Relaxed structures: ScSeS

In ScSeS, every S atom was replaced by O or Te. Each began in the structure of ScSeS, and the atoms and the lattice relaxed within its symmetry.

ScSeS (P-1), relaxed in PBEsol (our DFT code):
{"group": "P-1", "cell": {"a": 3.809, "b": 5.019, "c": 6.873, "alpha": 70.83, "beta": 76.86, "gamma": 87.0}, "sites": [["S", "2i", 0.2024, 0.7186, 0.0772], ["Sc", "2i", 0.2073, 0.1709, 0.1849], ["Se", "2i", 0.4152, 0.7537, 0.5216]]}

ScSeS (P-1), relaxed in LDA (SIESTA):
{"group": "P-1", "cell": {"a": 3.764, "b": 5.022, "c": 6.829, "alpha": 70.62, "beta": 76.69, "gamma": 87.0}, "sites": [["S", "2i", 0.2007, 0.7178, 0.0788], ["Sc", "2i", 0.2069, 0.1704, 0.1843], ["Se", "2i", 0.4124, 0.751, 0.5219]]}

ScSeO (P-1), unstable to distortion according to a learned potential, relaxed in PBEsol (our DFT code):
{"group": "P-1", "cell": {"a": 3.504, "b": 4.819, "c": 6.474, "alpha": 110.91, "beta": 98.63, "gamma": 92.38}, "sites": [["O", "2i", 0.2337, 0.2729, 0.9776], ["Sc", "2i", 0.2137, 0.6156, 0.8522], ["Se", "2i", 0.4003, 0.7438, 0.4908]]}

ScSeO (P-1), unstable to distortion according to a learned potential, relaxed in HSE06 (our DFT code):
{"group": "P-1", "cell": {"a": 3.541, "b": 5.202, "c": 6.676, "alpha": 110.14, "beta": 99.31, "gamma": 92.18}, "sites": [["O", "2i", 0.2379, 0.3055, 0.9978], ["Sc", "2i", 0.203, 0.5782, 0.8436], ["Se", "2i", 0.4018, 0.7199, 0.4992]]}

ScSeTe (P-1), relaxed in PBEsol (our DFT code):
{"group": "P-1", "cell": {"a": 4.048, "b": 5.723, "c": 7.296, "alpha": 67.95, "beta": 76.4, "gamma": 88.61}, "sites": [["Sc", "2i", 0.2464, 0.1489, 0.2031], ["Se", "2i", 0.3474, 0.786, 0.5637], ["Te", "2i", 0.1338, 0.6963, 0.1217]]}

ScSeTe (P-1), relaxed in HSE06 (our DFT code):
{"group": "P-1", "cell": {"a": 4.102, "b": 5.785, "c": 7.41, "alpha": 68.74, "beta": 76.97, "gamma": 88.67}, "sites": [["Sc", "2i", 0.2368, 0.1545, 0.1998], ["Se", "2i", 0.3567, 0.7961, 0.5572], ["Te", "2i", 0.15, 0.6999, 0.1137]]}

ScSeTe (P-1), relaxed in LDA (SIESTA):
{"group": "P-1", "cell": {"a": 3.997, "b": 5.708, "c": 7.237, "alpha": 68.45, "beta": 76.11, "gamma": 88.13}, "sites": [["Sc", "2i", 0.2441, 0.1496, 0.2045], ["Se", "2i", 0.3522, 0.7813, 0.5597], ["Te", "2i", 0.135, 0.6985, 0.1212]]}
